Crystal record: ErFeIn3Al (P-1)

The starting structure is that of CaNiIn4 (Cmcm), with Ca replaced by Er, Ni replaced by Fe, and the In on one of its sites replaced by Al.

VASP relaxed the atoms and the lattice in PBE, with PBE PAW potentials (Al, Fe_pv, In_d, Er_3), a 520 eV cutoff, Gaussian smearing of 0.1 eV and 3×4×4 k-points along the computed cell's own vectors. The spins are collinear and spin–orbit coupling is left out, so no moment has an orbital part. An atom's moment is the part within a sphere round it, so the atoms' moments needn't add up to the cell's. In a test, such moments on V to Ni lay typically 0.2 to 0.4 μB from measured ordered moments. In a test, a search of spin orders like the one below ended with antiparallel spins for three in four known antiferromagnets, and with parallel ones for seven in eight ferromagnets.

Computing times, on virtual CPUs of a shared Intel Xeon server
Method | k-points | Work | Runs | Total CPU time
PBE (VASP) | 3×4×4 | 1 cell of 24 atoms, relaxed | 13 | 21 h
A total includes any relaxation, mostly from another method's geometry, and further runs for band edges, spin states, other properties or references, whose cells and meshes can differ.

The relaxed crystal lies within 0.1 Å of the higher symmetry C2/c. In a test of crystals so near a higher symmetry, about one in twenty had stopped over 1 meV per atom short of its minimum. The 4f electrons of Er are frozen in the core, as in Er³⁺, so no computed moment includes theirs. By Hund's rules the free ion has 9 μB, from spin and orbit together, and a crystal's field can lower that. The PBE formation energy is against the pure elements, each relaxed by the same method, and has no fitted corrections. In a test on known compounds, such values lay typically 0.05 eV per atom from measured enthalpies, and over 0.18 in one case of ten. It doesn't show whether the crystal is stable against other compounds.

The crystal is triclinic (P-1). Its 24-atom cell in extended XYZ format, in Å:
24
Lattice="-2.1886 8.1802 -0.0073 -4.4426 -0.0107 -7.1872 -4.3514 0.0003 7.1337" pbc="T T T"
Al -6.596 -0.008 -0.04
Al -2.221 -0.005 -3.594
Al -2.199 -0.003 -0.013
Al -2.176 0 3.567
Fe -6.578 4.46 1.753
Fe -4.405 3.71 -1.813
Fe -6.624 4.455 -5.408
Fe -4.359 3.715 5.347
In -6.551 2.926 3.87
In -6.575 7.149 1.755
In -8.774 5.239 0.274
In -4.408 1.021 -1.816
In -4.431 5.244 -3.931
In -2.209 2.93 -0.335
In -6.597 2.921 -3.291
In -6.621 7.143 -5.405
In -4.377 5.245 0.301
In -4.362 1.027 5.345
In -4.386 5.249 3.23
In -6.606 2.925 -0.362
Er -4.426 2.106 -5.389
Er -6.557 6.064 5.328
Er -4.38 2.111 1.772
Er -6.603 6.059 -1.833

Spin moments in μB, without the 4f electrons of Er, in the same order of atoms:
PBE: 0.00 0.00 0.00 0.00 1.99 1.99 −1.99 −1.99 0.00 −0.02 0.00 −0.02 0.00 0.00 0.00 0.02 0.00 0.02 0.00 0.00 0.01 0.01 −0.01 −0.01

Property | Method and value
Net spin moment of the 24-atom cell, without the 4f electrons of Er | PBE gives 0.00 μB
Formation energy | PBE gives −0.072 eV/atom
Volume | PBE gives 21.47 Å³ per atom

In PBE the state given has antiparallel spins that cancel, and no gap or one of under 0.1 eV. Its spins started with sizes of 3 μB on Fe. The cell was doubled to hold this order. The crystal was first relaxed from a start with parallel spins, and two other patterns of signs were then tried at that geometry. The lower lay 16 meV per atom of Fe below the first state, so it was relaxed in its turn and is the one given. The first had parallel spins, with a net moment of 6.35 μB for this cell. An order that wasn't tried may lie lower. The relaxation kept the symmetry of the atoms and their starting spins. Any distortions of under 0.02 Å were then averaged out. The crystal started in the space group Cmcm and ended in P-1. That change may belong to this one state at 0 K, and need not be seen in a sample.